Computed properties of CoV2Si2 (P4/mbm)

CoV2Si2 was modelled from FeTi2Si2 (P4/mbm) by replacing Ti by V, then replacing Fe by Co.

Structure relaxed by r2SCAN in the program VASP. Also run on that structure: PBEsol+SOC (VASP). Relaxed separately: PBEsol (VASP) and the machine-learned potential SevenNet-0.

Computing times, on virtual CPUs of a shared Intel Xeon server
Method | k-points | One run
r2SCAN (VASP) | 5×5×9 | not given
PBEsol (VASP) | 5×5×9 | not given
PBEsol+SOC (VASP) | 5×5×9 | not given
SevenNet-0 | n/a | under 1 s on 1 CPU
PBEsol+DMFT (w2dynamics) | 10×6×6 | 8.3 min on 8 CPUs
One run is the wall time to compute the 10-atom cell from scratch, at fixed geometry with those k-points, plus any analysis of its bands, orbitals and charges, which differs between methods. DMFT's k-points and times are for primitive cells, which can have fewer atoms, and one run covers its bands and all the iterations of its loop.

r2SCAN tends to overstate a metal's moments. Optical values are for the mean permittivity over polarisations, from direct transitions, broadened by 0.1 eV or more, and lack excitons, local fields and phonons. They have a k-mesh of their own (8×8×14), which can leave them a few per cent off. Free electrons have Gaussian fillings of 0.2 eV here, and an assumed damping of 0.1 eV. In tests on known metals, the reflectance of orange or red light was typically 5 points off, but up to 30 in coloured ones such as copper and gold. In tests on known crystals, the index and extinction at 193 nm were typically 0.1 off, and at times 0.6. Bulk CoV2Si2 was computed with parallel spins. At its relaxed geometry under PBEsol, one antiparallel start ends within 15 meV per magnetic atom, so the true order is left open. That test may not hold for r2SCAN, which finds much larger moments.

The crystal is tetragonal (P4/mbm). Its primitive cell in POSCAR format:
CoV2Si2
1.0
0 0 5.7655
-5.7655 0 0
0 -3.7716 0
Si V Co
4 4 2
Direct
0.3562 0.8562 0.5
0.6438 0.1438 0.5
0.1438 0.3562 0.5
0.8562 0.6438 0.5
0.1623 0.6623 0
0.8377 0.3377 0
0.3377 0.1623 0
0.6623 0.8377 0
0 0 0.5
0.5 0.5 0.5

Formation energy (eV/atom): r2SCAN gives −0.450, PBEsol gives −0.515, SevenNet-0 gives −0.511
Spin moment per atom (μB): r2SCAN gives 0.35, PBEsol gives 0.22, PBEsol+SOC gives 0.24
Volume per atom (Å³): r2SCAN gives 12.54, PBEsol gives 12.31, SevenNet-0 gives 12.57
Reflectance at 589 nm (%): r2SCAN gives 54.1, PBEsol gives 55.5
Refractive index at 589 nm: r2SCAN gives 4.29, PBEsol gives 3.86
Extinction coefficient at 193 nm: r2SCAN gives 1.79, PBEsol gives 1.95
Bulk modulus (GPa): SevenNet-0 gives 189

It has no band gap in r2SCAN, and the states at the Fermi level are mainly V d and Co d. Dynamical mean-field theory (PBEsol+DMFT in w2dynamics; U = 7.3 eV and J = 0.88 eV on Co d; U = 4.9 eV and J = 0.64 eV on V d) describes the paramagnet at 600 K. Such results depend on U and J. The paramagnet is a Fermi liquid. It has a mass enhancement of 1.6 and no large unscreened d moment.

At 0 K, SevenNet-0 finds no imaginary vibration in a supercell of 80 atoms.